Relaxed structures: Hg2SnGeP4

In Hg2SnGeP4, every Sn atom was replaced by Si or Pb. Each began in the structure of Hg2SnGeP4, and the atoms and the lattice relaxed within its symmetry.

Hg2SnGeP4 (I-4), relaxed in LAK (VASP):
{"group": "I-4", "cell": {"a": 5.927, "c": 11.418}, "sites": [["Ge", "2c", 0, 0.5, 0.25], ["Hg", "2a", 0, 0, 0], ["Hg", "2d", 0, 0.5, 0.75], ["P", "8g", 0.2268, 0.265, 0.3692], ["Sn", "2b", 0, 0, 0.5]]}

Hg2SnGeP4 (I-4), relaxed in OFR2 (VASP):
{"group": "I-4", "cell": {"a": 5.805, "c": 11.261}, "sites": [["Ge", "2c", 0, 0.5, 0.25], ["Hg", "2a", 0, 0, 0], ["Hg", "2d", 0, 0.5, 0.75], ["P", "8g", 0.2323, 0.2645, 0.3691], ["Sn", "2b", 0, 0, 0.5]]}

Hg2SnGeP4 (I-4), relaxed in SCAN0 (VASP):
{"group": "I-4", "cell": {"a": 5.754, "c": 11.215}, "sites": [["Ge", "2c", 0, 0.5, 0.25], ["Hg", "2a", 0, 0, 0], ["Hg", "2d", 0, 0.5, 0.75], ["P", "8g", 0.2324, 0.2645, 0.3692], ["Sn", "2b", 0, 0, 0.5]]}

Hg2SnGeP4 (I-4), relaxed in LDA (CP2K):
{"group": "I-4", "cell": {"a": 5.725, "c": 11.161}, "sites": [["Ge", "2c", 0, 0.5, 0.25], ["Hg", "2a", 0, 0, 0], ["Hg", "2d", 0, 0.5, 0.75], ["P", "8g", 0.2341, 0.2641, 0.3693], ["Sn", "2b", 0, 0, 0.5]]}

Hg2SiGeP4 (I-4), relaxed in WC (GPAW):
{"group": "I-4", "cell": {"a": 5.674, "c": 10.771}, "sites": [["Ge", "2c", 0, 0.5, 0.25], ["Hg", "2a", 0, 0, 0], ["Hg", "2d", 0, 0.5, 0.75], ["P", "8g", 0.2147, 0.2434, 0.3782], ["Si", "2b", 0, 0, 0.5]]}

Hg2SiGeP4 (I-4), relaxed in OFR2 (VASP):
{"group": "I-4", "cell": {"a": 5.679, "c": 10.732}, "sites": [["Ge", "2c", 0, 0.5, 0.25], ["Hg", "2a", 0, 0, 0], ["Hg", "2d", 0, 0.5, 0.75], ["P", "8g", 0.2131, 0.2438, 0.378], ["Si", "2b", 0, 0, 0.5]]}

Hg2SiGeP4 (I-4), relaxed in HSE06 (our DFT code):
{"group": "I-4", "cell": {"a": 5.683, "c": 10.762}, "sites": [["Ge", "2c", 0, 0.5, 0.25], ["Hg", "2a", 0, 0, 0], ["Hg", "2d", 0, 0.5, 0.75], ["P", "8g", 0.2126, 0.2439, 0.3779], ["Si", "2b", 0, 0, 0.5]]}

Hg2SiGeP4 (I-4), relaxed in SCAN0 (VASP):
{"group": "I-4", "cell": {"a": 5.626, "c": 10.698}, "sites": [["Ge", "2c", 0, 0.5, 0.25], ["Hg", "2a", 0, 0, 0], ["Hg", "2d", 0, 0.5, 0.75], ["P", "8g", 0.2137, 0.2441, 0.3778], ["Si", "2b", 0, 0, 0.5]]}

Hg2SiGeP4 (I-4), relaxed in LDA (CP2K):
{"group": "I-4", "cell": {"a": 5.602, "c": 10.674}, "sites": [["Ge", "2c", 0, 0.5, 0.25], ["Hg", "2a", 0, 0, 0], ["Hg", "2d", 0, 0.5, 0.75], ["P", "8g", 0.2154, 0.2443, 0.3777], ["Si", "2b", 0, 0, 0.5]]}

Hg2PbGeP4 (I-4), relaxed in PBEsol (our DFT code):
{"group": "I-4", "cell": {"a": 5.813, "c": 11.478}, "sites": [["Ge", "2c", 0, 0.5, 0.25], ["Hg", "2a", 0, 0, 0], ["Hg", "2d", 0, 0.5, 0.75], ["P", "8g", 0.2283, 0.7422, 0.134], ["Pb", "2b", 0, 0, 0.5]]}

Hg2PbGeP4 (I-4), relaxed in WC (GPAW):
{"group": "I-4", "cell": {"a": 5.834, "c": 11.487}, "sites": [["Ge", "2c", 0, 0.5, 0.25], ["Hg", "2a", 0, 0, 0], ["Hg", "2d", 0, 0.5, 0.75], ["P", "8g", 0.229, 0.7407, 0.1338], ["Pb", "2b", 0, 0, 0.5]]}

Hg2PbGeP4 (I-4), relaxed in LAK (VASP):
{"group": "I-4", "cell": {"a": 5.969, "c": 11.658}, "sites": [["Ge", "2c", 0, 0.5, 0.25], ["Hg", "2a", 0, 0, 0], ["Hg", "2d", 0, 0.5, 0.75], ["P", "8g", 0.2267, 0.7346, 0.1344], ["Pb", "2b", 0, 0, 0.5]]}

Hg2PbGeP4 (I-4), relaxed in OFR2 (VASP):
{"group": "I-4", "cell": {"a": 5.839, "c": 11.468}, "sites": [["Ge", "2c", 0, 0.5, 0.25], ["Hg", "2a", 0, 0, 0], ["Hg", "2d", 0, 0.5, 0.75], ["P", "8g", 0.228, 0.7394, 0.1341], ["Pb", "2b", 0, 0, 0.5]]}

Hg2PbGeP4 (I-4), relaxed in SCAN0 (VASP):
{"group": "I-4", "cell": {"a": 5.778, "c": 11.365}, "sites": [["Ge", "2c", 0, 0.5, 0.25], ["Hg", "2a", 0, 0, 0], ["Hg", "2d", 0, 0.5, 0.75], ["P", "8g", 0.2295, 0.7379, 0.1335], ["Pb", "2b", 0, 0, 0.5]]}

Hg2PbGeP4 (I-4), relaxed in LDA (CP2K):
{"group": "I-4", "cell": {"a": 5.754, "c": 11.308}, "sites": [["Ge", "2c", 0, 0.5, 0.25], ["Hg", "2a", 0, 0, 0], ["Hg", "2d", 0, 0.5, 0.75], ["P", "8g", 0.2303, 0.7395, 0.1332], ["Pb", "2b", 0, 0, 0.5]]}
